Relaxed structures: Ba2La2MnO6

A uniaxial stress strained Ba2La2MnO6 along [110]. Positive strain is tensile. Indices refer to the conventional cell of the ordered crystal (I4/mmm). The atoms and the rest of the lattice relaxed, so that the only stress is the imposed one.

Ba2La2MnO6 (I4/mmm), -0.5% uniaxial strain along [110], spin-polarized, relaxed in PBEsol (VASP):
{"group": "Fmmm", "cell": {"a": 5.318, "b": 5.35, "c": 25.373}, "sites": [["Ba", "8i", 0, 0, 0.0794], ["La", "8i", 0, 0, 0.303], ["Mn", "4b", 0, 0, 0.5], ["O", "8e", 0.25, 0.25, 0], ["O", "8i", 0, 0, 0.205], ["O", "8i", 0, 0, 0.3891]]}

Ba2La2MnO6 (I4/mmm), -1% uniaxial strain along [110], spin-polarized, relaxed in PBEsol (VASP):
{"group": "Fmmm", "cell": {"a": 5.291, "b": 5.355, "c": 25.44}, "sites": [["Ba", "8i", 0, 0, 0.0793], ["La", "8i", 0, 0, 0.303], ["Mn", "4b", 0, 0, 0.5], ["O", "8e", 0.25, 0.25, 0], ["O", "8i", 0, 0, 0.2052], ["O", "8i", 0, 0, 0.3889]]}

Ba2La2MnO6 (I4/mmm), -1.5% uniaxial strain along [110], spin-polarized, relaxed in PBEsol (VASP):
{"group": "Fmmm", "cell": {"a": 5.264, "b": 5.359, "c": 25.517}, "sites": [["Ba", "8i", 0, 0, 0.0793], ["La", "8i", 0, 0, 0.303], ["Mn", "4b", 0, 0, 0.5], ["O", "8e", 0.25, 0.25, 0], ["O", "8i", 0, 0, 0.2053], ["O", "8i", 0, 0, 0.3887]]}

Ba2La2MnO6 (I4/mmm), -1.5% uniaxial strain along [110], other dimensions held, spin-polarized, relaxed in PBEsol (VASP):
{"group": "Fmmm", "cell": {"a": 5.264, "b": 5.344, "c": 25.305}, "sites": [["Ba", "8i", 0, 0, 0.0795], ["La", "8i", 0, 0, 0.303], ["Mn", "4b", 0, 0, 0.5], ["O", "8e", 0.25, 0.25, 0], ["O", "8i", 0, 0, 0.2048], ["O", "8i", 0, 0, 0.3893]]}
